PtAgCu2 (P4mm)

PtAgCu2 was built from NiAgCu2 (P4mm; itself made from Ag by substitution) by replacing Ni by Pt.

PBEsol: plane-wave DFT (our DFT code), gave the structure

Computing times, on virtual CPUs of a shared AMD EPYC server
Method | k-points | One run
PBEsol (our DFT code) | 14×14×6 | 39 s on 1 CPU
r2SCAN (our DFT code) | 14×14×6 | 78 s on 1 CPU
HSE06 (our DFT code) | 11×11×5 | 47 s on 4 CPUs
HSE12s+SOC (our DFT code) | 11×11×5 | 2.5 min on 12 CPUs
One run is the wall time to compute the 4-atom cell from scratch, at fixed geometry with those k-points, plus any analysis of its bands, orbitals and charges, which differs between methods.

The plasma energy is the unscreened one, from the bands' slopes on the Fermi surface, which was sampled on a fine grid of its own, and not on the k-mesh. It is not the plasmon's energy, which is shifted by transitions between bands. Among metals that have been measured, Drude fits to optical data mostly come within 10% of such values for simple and noble metals. They are up to about 40% lower for transition metals and their compounds, and lower still for strongly correlated ones. The mean over directions is a root mean square. Spin-orbit coupling can matter with Pt: in tests on metals with 5d elements, it lowered the plasma energy by 5% typically and 17% at most. The product ρλ of resistivity and mean free path follows from the Fermi surface alone, which was sampled on a fine grid of its own, and not on the k-mesh. It assumes one mean free path λ for all electrons, and gives neither ρ nor λ by itself. The smaller it is, the less resistivity a thin film's or wire's surfaces add. As a guide to real films it is rough: among metals that have been measured, fits to resistivity against thickness match it for some, and are larger for most, at times tenfold. The mean over directions is a harmonic one. Spin-orbit coupling can matter with Pt: in tests on W and Pt, it raised ρλ by 10 to 25%.

data_PtAgCu2
_symmetry_space_group_name_H-M 'P4mm'
_symmetry_Int_Tables_number 99
_cell_length_a 2.795
_cell_length_b 2.795
_cell_length_c 6.946
_cell_angle_alpha 90
_cell_angle_beta 90
_cell_angle_gamma 90
loop_
_atom_site_label
_atom_site_fract_x
_atom_site_fract_y
_atom_site_fract_z
Pt1 0.5 0.5 0.7242
Cu1 0.5 0.5 0.2747
Cu2 0 0 0.4841
Ag1 0 0 0.017

At 0 K, PBEsol finds an imaginary vibration in a supercell of 200 atoms, which may only come from too few k-points, though PBEsol in the program GPAW finds no imaginary vibration at the zone centre.

Property | PBEsol
Formation energy (eV/atom) | −0.009
Volume per atom (Å³) | 13.56
Drude plasma energy (mean over directions), in eV | 6.82
Resistivity times mean free path, ρλ (mean over directions), in 10⁻¹⁶ Ω m² | 9.06

It has no band gap in PBEsol. It has none in HSE06 or HSE12s+SOC either. Local-orbital vdW-DF2 in the program SIESTA disagrees on the volume per atom, giving 15.69 Å³.